Crystal record: BaPdC2O6 (R-3m)

BaPdC2O6 was built from BaNiC2O6 (R-3m) by replacing Ni by Pd.

The geometry is from r2SCAN (our DFT code, 500 eV cutoff) under symmetry constraints. Values from PBEsol (VASP) and the machine-learned potential MACE-MPA-0 follow a separate relaxation.

Computing times, on virtual CPUs of a shared AMD EPYC server
Method | k-points | One run
r2SCAN (our DFT code) | 8×8×8 | 63 s on 1 CPU
r2SCAN (VASP) | 8×8×8 | not given
PBEsol (VASP) | 8×8×8 | not given
LAK (VASP) | 8×8×8 | not given
r2SCAN-L (VASP) | 8×8×8 | not given
HSE06 (our DFT code) | 8×8×8 | 58 s on 8 CPUs
MACE-MPA-0 | n/a | under 1 s on 1 CPU
PBEsol+DMFT (w2dynamics) | 8×8×8 | not given
One run is the wall time to compute the 10-atom cell from scratch, at fixed geometry with those k-points, plus any analysis of its bands, orbitals and charges, which differs between methods. DMFT's k-points and times are for primitive cells, which can have fewer atoms, and one run covers its bands and all the iterations of its loop.

A machine-learned potential finds that this structure, once disturbed, distorts and gains at least 20 meV per atom. The formation energy's elemental references include diamond-cubic C. The density of states is a broadened average over interpolated bands, and can be 20% or more from the value at the Fermi level itself.

The crystal is trigonal (R-3m). Its primitive cell in extended XYZ format, in Å:
10
Lattice="5.0438 0 0 -2.5219 -4.368 0 0 2.912 -5.8775" pbc="T T T"
C 2.522 -1.456 -1.546
C 0 0 -4.332
O -1.407 -2.1 -1.48
O 3.929 0.644 -4.398
O 2.522 -0.168 -1.48
O 0 -1.288 -4.398
O 1.407 -2.1 -1.48
O 1.115 0.644 -4.398
Pd 2.522 1.456 -2.939
Ba 0 0 0

Property | Method and value
Formation energy (eV/atom) | r2SCAN gives −1.622, PBEsol gives −1.560
Volume per atom (Å³) | r2SCAN gives 12.95, PBEsol gives 12.67, MACE-MPA-0 gives 13.98
Density of states at E_F (states/eV per atom) | r2SCAN gives 0.24, PBEsol gives 0.22

It has no band gap in r2SCAN, and the states at the Fermi level are mainly Pd d and O p. It has none in HSE06 either. The hybrid HISS in our DFT code has no result, as its electronic state failed the program's own checks. The hybrid HSE06 in the program VASP has no result, as it failed a test of convergence. Dynamical mean-field theory (PBEsol+DMFT in w2dynamics; U = 5.2 eV and J = 0.7 eV on Pd d; a static U of 8 eV on O p) describes the paramagnet at 600 K. Such results depend on U and J, and a gap is typically 0.6 eV off. The paramagnet is an insulator, whose states are 60% Pd d just below the gap and 77% just above. It has a gap of about 2.2 eV and unscreened d moments of up to 1.6 μB.

At 0 K, MACE-MPA-0 finds it unstable against strain.